Relaxed structures: Ir2CuZn

In Ir2CuZn, a fraction x of the Zn atoms was replaced by Mg. Every composition used one cell of 12 atoms with 3 of these sites, and the atoms and the lattice relaxed.

Ir2CuZn (started in P4mm), relaxed in SOGGA (VASP):
{"group": "Cmm2", "cell": {"a": 3.819, "b": 3.821, "c": 7.225}, "sites": [["Cu", "2a", 0, 0, 0.5028], ["Ir", "2a", 0, 0, 0.9993], ["Ir", "2b", 0, 0.5, 0.2513], ["Zn", "2b", 0, 0.5, 0.7398]]}

Ir6Cu3MgZn2 (Cmm2), relaxed in PBEsol (our DFT code) (doubtful: it relaxed to a cell whose proportions differ from the given one's by over 8%):
{"group": "Cmm2", "cell": {"a": 3.838, "b": 11.501, "c": 7.375}, "sites": [["Cu", "2a", 0, 0, 0.495], ["Cu", "4e", 0, 0.3298, 0.4975], ["Ir", "2a", 0, 0, 0.0026], ["Ir", "2b", 0, 0.5, 0.2521], ["Ir", "4e", 0, 0.1661, 0.2494], ["Ir", "4e", 0, 0.3336, 0.0044], ["Mg", "2b", 0, 0.5, 0.7386], ["Zn", "4e", 0, 0.1702, 0.7444]]}

Ir6Cu3MgZn2 (Cmm2), relaxed in SOGGA (VASP):
{"group": "Cmm2", "cell": {"a": 3.827, "b": 11.473, "c": 7.36}, "sites": [["Cu", "2a", 0, 0, 0.4949], ["Cu", "4e", 0, 0.3299, 0.4974], ["Ir", "2a", 0, 0, 0.0027], ["Ir", "2b", 0, 0.5, 0.2521], ["Ir", "4e", 0, 0.1661, 0.2496], ["Ir", "4e", 0, 0.3336, 0.0044], ["Mg", "2b", 0, 0.5, 0.7385], ["Zn", "4e", 0, 0.1702, 0.7443]]}

Ir6Cu3MgZn2 (Cmm2), relaxed in HSE06 (our DFT code):
{"group": "Cmm2", "cell": {"a": 3.847, "b": 11.518, "c": 7.494}, "sites": [["Cu", "2a", 0, 0, 0.4918], ["Cu", "4e", 0, 0.3304, 0.4943], ["Ir", "2a", 0, 0, 0.0052], ["Ir", "2b", 0, 0.5, 0.2468], ["Ir", "4e", 0, 0.1662, 0.2446], ["Ir", "4e", 0, 0.3337, 0.0072], ["Mg", "2b", 0, 0.5, 0.7428], ["Zn", "4e", 0, 0.1704, 0.7505]]}

Ir6Cu3Mg2Zn (Cmm2), relaxed in PBEsol (our DFT code) (doubtful: it relaxed to a cell whose proportions differ from the given one's by over 8%):
{"group": "Cmm2", "cell": {"a": 3.852, "b": 11.54, "c": 7.494}, "sites": [["Cu", "2a", 0, 0, 0.4909], ["Cu", "4e", 0, 0.3369, 0.4907], ["Ir", "2a", 0, 0, 0.0093], ["Ir", "2b", 0, 0.5, 0.2478], ["Ir", "4e", 0, 0.1673, 0.2504], ["Ir", "4e", 0, 0.3329, 0.0075], ["Mg", "4e", 0, 0.1617, 0.7424], ["Zn", "2b", 0, 0.5, 0.7497]]}

Ir6Cu3Mg2Zn (Cmm2), relaxed in SOGGA (VASP):
{"group": "Cmm2", "cell": {"a": 3.841, "b": 11.51, "c": 7.484}, "sites": [["Cu", "2a", 0, 0, 0.4908], ["Cu", "4e", 0, 0.3368, 0.4904], ["Ir", "2a", 0, 0, 0.0094], ["Ir", "2b", 0, 0.5, 0.2479], ["Ir", "4e", 0, 0.1673, 0.2504], ["Ir", "4e", 0, 0.333, 0.0078], ["Mg", "4e", 0, 0.1618, 0.7424], ["Zn", "2b", 0, 0.5, 0.7498]]}

Ir6Cu3Mg2Zn (Cmm2), relaxed in HSE06 (our DFT code):
{"group": "Cmm2", "cell": {"a": 3.859, "b": 11.565, "c": 7.592}, "sites": [["Cu", "2a", 0, 0, 0.4889], ["Cu", "4e", 0, 0.336, 0.4883], ["Ir", "2a", 0, 0, 0.0111], ["Ir", "2b", 0, 0.5, 0.2433], ["Ir", "4e", 0, 0.1671, 0.2453], ["Ir", "4e", 0, 0.3328, 0.0092], ["Mg", "4e", 0, 0.1619, 0.7469], ["Zn", "2b", 0, 0.5, 0.7569]]}

Ir2CuMg (Cmm2), relaxed in r2SCAN (our DFT code):
{"group": "Cmm2", "cell": {"a": 3.887, "b": 3.888, "c": 7.601}, "sites": [["Cu", "2a", 0, 0, 0.4858], ["Ir", "2a", 0, 0, 0.0115], ["Ir", "2b", 0, 0.5, 0.2484], ["Mg", "2b", 0, 0.5, 0.7476]]}

Ir2CuMg (Cmm2), relaxed in PBEsol (our DFT code) (doubtful: it relaxed to a cell whose proportions differ from the given one's by over 8%):
{"group": "Cmm2", "cell": {"a": 3.869, "b": 3.87, "c": 7.586}, "sites": [["Cu", "2a", 0, 0, 0.4859], ["Ir", "2a", 0, 0, 0.0119], ["Ir", "2b", 0, 0.5, 0.2489], ["Mg", "2b", 0, 0.5, 0.7465]]}

Ir2CuMg (Cmm2), relaxed in SOGGA (VASP):
{"group": "Cmm2", "cell": {"a": 3.857, "b": 3.858, "c": 7.586}, "sites": [["Cu", "2a", 0, 0, 0.4854], ["Ir", "2a", 0, 0, 0.0123], ["Ir", "2b", 0, 0.5, 0.2488], ["Mg", "2b", 0, 0.5, 0.7467]]}

Ir2CuMg (Cmm2), relaxed in HSE06 (our DFT code):
{"group": "Cmm2", "cell": {"a": 3.876, "b": 3.878, "c": 7.654}, "sites": [["Cu", "2a", 0, 0, 0.4848], ["Ir", "2a", 0, 0, 0.0126], ["Ir", "2b", 0, 0.5, 0.2443], ["Mg", "2b", 0, 0.5, 0.7516]]}
